Relaxed structures: Ru4Ir5Co3

The amount of Cu in Ru4Ir5Co3 was varied, by putting it in place of one Ru atom (site 1 of 4) in cells of 36 and 12 atoms. In each cell the atoms and the lattice relaxed.

Cu substituting for Ru (site 1 of 4) in Ru4Ir5Co3 (P3m1), 8.33% Cu, spin-polarized, relaxed in PBEsol:
{"group": "P31m", "cell": {"a": 4.63, "c": 25.174}, "sites": [["Co", "1a", 0, 0, 0.0422], ["Co", "2b", "1/3", "2/3", 0.0424], ["Co", "3c", 0, 0.3309, 0.7961], ["Co", "3c", 0, 0.3336, 0.2849], ["Cu", "1a", 0, 0, 0.8749], ["Ir", "1a", 0, 0, 0.3656], ["Ir", "1a", 0, 0, 0.5429], ["Ir", "2b", "1/3", "2/3", 0.3656], ["Ir", "2b", "1/3", "2/3", 0.5429], ["Ir", "3c", 0, 0.3294, 0.9615], ["Ir", "3c", 0, 0.3329, 0.4544], ["Ir", "3c", 0, 0.3332, 0.6322], ["Ru", "1a", 0, 0, 0.2051], ["Ru", "1a", 0, 0, 0.7178], ["Ru", "2b", "1/3", "2/3", 0.205], ["Ru", "2b", "1/3", "2/3", 0.7175], ["Ru", "2b", "1/3", "2/3", 0.8757], ["Ru", "3c", 0, 0.3333, 0.1219]]}

Cu substituting for Ru (site 1 of 4) in Ru4Ir5Co3 (P3m1), 8.33% Cu, spin-polarized, relaxed in HSE06 (doubtful):
{"group": "P31m", "cell": {"a": 4.664, "c": 25.691}, "sites": [["Co", "1a", 0, 0, 0.9594], ["Co", "2b", "1/3", "2/3", 0.9563], ["Co", "3c", 0, 0.6619, 0.2065], ["Co", "3c", 0, 0.6666, 0.7128], ["Cu", "1a", 0, 0, 0.1253], ["Ir", "1a", 0, 0, 0.4574], ["Ir", "1a", 0, 0, 0.6291], ["Ir", "2b", "1/3", "2/3", 0.4571], ["Ir", "2b", "1/3", "2/3", 0.6292], ["Ir", "3c", 0, 0.6581, 0.0408], ["Ir", "3c", 0, 0.6665, 0.3704], ["Ir", "3c", 0, 0.6671, 0.5428], ["Ru", "1a", 0, 0, 0.2885], ["Ru", "1a", 0, 0, 0.7957], ["Ru", "2b", "1/3", "2/3", 0.1243], ["Ru", "2b", "1/3", "2/3", 0.288], ["Ru", "2b", "1/3", "2/3", 0.796], ["Ru", "3c", 0, 0.6686, 0.8743]]}

Cu substituting for Ru (site 1 of 4) in Ru4Ir5Co3 (P3m1), 25% Cu, spin-polarized, relaxed in PBEsol:
12
Lattice="2.6706 0 0 -1.3353 2.3128 0 0 0 25.1318" pbc="T T T"
Ir 0 1.542 0.971
Cu 1.335 0.771 3.124
Co 0 1.542 5.103
Ru 1.335 0.771 7.064
Ir 0 1.542 9.218
Ir 1.335 0.771 11.474
Ir 0 1.542 13.711
Ir 1.335 0.771 15.951
Co 0 1.542 17.988
Ru 1.335 0.771 19.997
Ru 0 1.542 22.094
Co 1.335 0.771 24.096
